Relaxed structures: CeMg2

In CeMg2, every Ce atom was replaced by Y, Zr, Lu or Hf. Each began in the structure of CeMg2, and the atoms and the lattice relaxed within its symmetry.

CeMg2 (Fd-3m), spin-polarized, relaxed in PBEsol (VASP):
{"group": "Fd-3m", "origin": 2, "cell": {"a": 8.498}, "sites": [["Ce", "8a", 0.125, 0.125, 0.125], ["Mg", "16d", 0, 0, 0.5]]}

YMg2 (Fd-3m), relaxed in PBEsol (VASP):
{"group": "Fd-3m", "origin": 2, "cell": {"a": 8.469}, "sites": [["Mg", "16d", 0, 0, 0.5], ["Y", "8a", 0.125, 0.125, 0.125]]}

ZrMg2 (Fd-3m), relaxed in PBEsol (VASP):
{"group": "Fd-3m", "origin": 2, "cell": {"a": 8.022}, "sites": [["Mg", "16d", 0, 0, 0.5], ["Zr", "8a", 0.125, 0.125, 0.125]]}

ZrMg2 (Fd-3m), held on the lattice of CeMg2, relaxed in PBEsol (VASP):
{"group": "Fd-3m", "origin": 2, "cell": {"a": 8.498}, "sites": [["Mg", "16d", 0, 0, 0.5], ["Zr", "8a", 0.125, 0.125, 0.125]]}
